Magnetic moments of CaGeCrO4 (Pnma)

The starting structure is that of CaMnSiO4 (Pnma), with Mn replaced by Cr, and Si replaced by Ge.

Method
VASP relaxed the atoms and the lattice in PBE+U, with PBE PAW potentials (O, Ca_pv, Cr_pv, Ge_d), a 520 eV cutoff, Gaussian smearing of 0.05 eV, U = 3.7 eV on Cr d and 2×4×5 k-points along the computed cell's own vectors. r2SCAN was run once at that geometry, with no U, from the same starting spins. Its potential for Cr has the 3p shell in the core. The spins are collinear and spin–orbit coupling is left out, so no moment has an orbital part. An atom's moment is the part within a sphere round it, so the atoms' moments needn't add up to the cell's. In a test, such moments on V to Ni lay typically 0.2 to 0.4 μB from measured ordered moments. In a test, a search of spin orders like the one below ended with antiparallel spins for three in four known antiferromagnets, and with parallel ones for seven in eight ferromagnets.

Computing times, on virtual CPUs of a shared server
Method | k-points | Work | Runs | Total CPU time
PBE+U (VASP) | 2×4×5 | 1 cell of 28 atoms, relaxed | 6 | 7.6 h
r2SCAN (VASP) | 2×4×5 | 1 cell of 28 atoms, fixed geometry | 1 | 2.3 h
A total includes any relaxation, mostly from another method's geometry, and further runs for band edges, spin states, other properties or references, whose cells and meshes can differ.

The PBE+U formation energy is against the pure elements, each relaxed by the same method but with no U on Cr. It includes the fitted corrections of Wang et al. (2021) that the Materials Project uses: −0.687 eV for each O and −1.999 eV for each Cr. In a test on known compounds, such values lay typically 0.05 eV per atom from measured enthalpies, and over 0.18 in one case of ten. It doesn't show whether the crystal is stable against other compounds.

Structure
The crystal is orthorhombic (Pnma). Its 28-atom cell in POSCAR format:
CaGeCrO4
1.0
11.3153 0 0
0 6.5722 0
0 0 5.2275
O Ca Cr Ge
16 4 4 4
Direct
0.1516 0.5332 0.7615
0.8484 0.4668 0.2385
0.3484 0.4668 0.2615
0.8484 0.0332 0.2385
0.6516 0.5332 0.7385
0.1516 0.9668 0.7615
0.6516 0.9668 0.7385
0.3484 0.0332 0.2615
0.4455 0.75 0.7462
0.5545 0.25 0.2538
0.0545 0.25 0.2462
0.9455 0.75 0.7538
0.0987 0.75 0.2664
0.9013 0.25 0.7336
0.4013 0.25 0.7664
0.5987 0.75 0.2336
0.2793 0.75 0.0343
0.7207 0.25 0.9657
0.2207 0.25 0.5343
0.7793 0.75 0.4657
0.5 0.5 0.5
0 0.5 0
0.5 0 0.5
0 0 0
0.0899 0.75 0.5975
0.9101 0.25 0.4025
0.4101 0.25 0.0975
0.5899 0.75 0.9025

Spin moments in μB, in the same order of atoms:
PBE+U: 0.01 0.01 −0.01 −0.01 −0.01 −0.01 0.01 0.01 0.00 0.00 0.00 0.00 0.00 0.00 0.00 0.00 0.00 0.00 0.00 0.00 3.75 −3.75 −3.75 3.75 0.00 0.00 0.00 0.00
r2SCAN: 0.01 0.01 −0.01 −0.01 −0.01 −0.01 0.01 0.01 0.00 0.00 0.00 0.00 0.00 0.00 0.00 0.00 0.00 0.00 0.00 0.00 3.71 −3.71 −3.71 3.71 0.00 0.00 0.00 0.00

Results
Property | Method and value
Net spin moment of the 28-atom cell | PBE+U gives 0.00 μB, r2SCAN gives 0.00 μB
Formation energy | PBE+U gives −2.514 eV/atom
Volume | PBE+U gives 13.88 Å³ per atom

In PBE+U the state given has antiparallel spins that cancel, and a gap at the computed k-points. Its spins started with sizes of 4 μB on Cr. The crystal was first relaxed from a start with parallel spins, and two other patterns of signs were then tried at that geometry. The lower lay 17 meV per atom of Cr below the first state, so it was relaxed in its turn and is the one given. The first had parallel spins, with a net moment of 16.00 μB for this cell. An order that wasn't tried may lie lower. The relaxation kept the symmetry of the atoms and their starting spins. Any distortions of under 0.02 Å were then averaged out.